InGa2AlO6 (R3)

The starting structure is that of Al2O3 (R-3c), with 1/2 of the Al replaced by Ga and 1/4 of the Al replaced by In in one ordered arrangement.

How was it computed?
Structure relaxed by LDA in our DFT code. Also run on that structure: G0W0@PBEsol (VASP) and r2SCAN (GPAW). Relaxed separately: the machine-learned potential MACE-MPA-0.

Computing times, on virtual CPUs of a shared Intel Xeon (Granite Rapids) server
Method | k-points | One run
LDA (our DFT code) | 6×6×6 | 53 s on 1 CPU
r2SCAN (GPAW) | 6×6×6 | not given
PBE0 (VASP) | 3×3×3 | not given
G0W0@PBEsol (VASP) | 3×3×3 | not given
MACE-MPA-0 | n/a | under 1 s on 1 CPU
One run is the wall time to compute the 10-atom cell from scratch, at fixed geometry with those k-points, plus any analysis of its bands, orbitals and charges, which differs between methods.

The G0W0@PBEsol gap is rough, as its k-mesh is coarse. In LDA, the valence edge lies off the points of symmetry and was only roughly located, which at times puts the hole mass 10% or more off.

What does the calculation predict?
Property | Method and value
Band gap (eV) | LDA gives 2.91, G0W0@PBEsol gives 4.84, r2SCAN gives 3.67
Formation energy (eV/atom) | LDA gives −2.386, MACE-MPA-0 gives −2.189
Volume per atom (Å³) | LDA gives 9.76, MACE-MPA-0 gives 10.35
Bulk modulus (GPa) | LDA gives 218, MACE-MPA-0 gives 184
Harmonic-mean electron mass (m_e) | LDA gives 0.273
Harmonic-mean hole mass (m_e) | LDA gives 1.61
Shear modulus (GPa) | LDA gives 100, MACE-MPA-0 gives 85

In LDA the gap is indirect; the valence edge is mainly O p; the conduction edge is mainly O s, Ga s and In s.

What is known of its stability?
At 0 K, LDA finds no imaginary vibration at the zone centre.

Where are the atoms?
The crystal is trigonal, R3 (No. 146, hexagonal axes), with a = 5.016 Å, c = 13.433 Å. Its sites are O 9b (0.3499, 0.2874, 0.0842), 9b (0.0110, 0.3110, 0.2438); Al 3a (0, 0, 0.1517); Ga 3a (0, 0, 0.6431), 3a (0, 0, 0.8540); In 3a (0, 0, 0.3672). Al has 6 O at 1.86 to 1.97 Å; In has 6 O at 2.06 to 2.26 Å; Ga has 6 O at 1.92 to 2.08 Å.